Computed properties of HfTaSeTe3 (Pm)

This crystal was derived from HfNbSeTe3 (Pm; itself made from HfTe2 by substitution) by replacing Nb by Ta.

Method
We optimised the atoms and lattice with plane-wave r2SCAN+rVV10, keeping the symmetry. We then ran the hybrid HSE06 on the result. For comparison we relaxed it with rVV10.

Computing times, on virtual CPUs of a shared AMD EPYC server
Method | k-points | One run
r2SCAN+rVV10 | 6×10×6 | 3.1 min on 1 CPU
rVV10 | 6×10×6 | 2.9 min on 1 CPU
r2SCAN | 6×10×6 | 3 min on 2 CPUs
HSE06 | 5×8×5 | 1.7 min on 6 CPUs
One run is the wall time to compute the 6-atom cell from scratch, at fixed geometry with those k-points, plus any analysis of its bands, orbitals and charges, which differs between methods.

HSE06 tends to make a metal's bands too wide and its moments too large, so a GGA is often nearer to measurement. The density of states is a broadened average over interpolated bands, and can be 20% or more from the value at the Fermi level itself.

Structure
{"space_group": "Pm (No. 6)", "abc_angstrom": [6.529, 3.762, 6.724], "angles": [90, 90.51, 90], "sites": [["Se", "1a", 0.3245, 0, 0.7617], ["Ta", "1a", 0.0055, 0, 0.9964], ["Te", "1b", 0.8388, 0.5, 0.7308], ["Te", "1a", 0.6735, 0, 0.2592], ["Te", "1b", 0.1657, 0.5, 0.2654], ["Hf", "1b", 0.4921, 0.5, 0.9865]]}

Properties
Formation energy (eV/atom): r2SCAN+rVV10 gives −0.790, rVV10 gives −0.600
Volume per atom (Å³): r2SCAN+rVV10 gives 27.52, rVV10 gives 28.26
Bulk modulus (GPa): r2SCAN+rVV10 gives 32, rVV10 gives 33
Density of states at E_F (states/eV per atom): r2SCAN+rVV10 gives 0.45, HSE06 gives 0.37, rVV10 gives 0.50
Shear modulus (GPa): r2SCAN+rVV10 gives 23, rVV10 gives 21
Highest phonon at Γ (cm⁻¹): rVV10 gives 200

It has no band gap in r2SCAN+rVV10, and the states at the Fermi level are mainly Ta d, Te p and Hf d. It has none in HSE06 either.

Stability
At 0 K, rVV10 finds no imaginary vibration at the zone centre.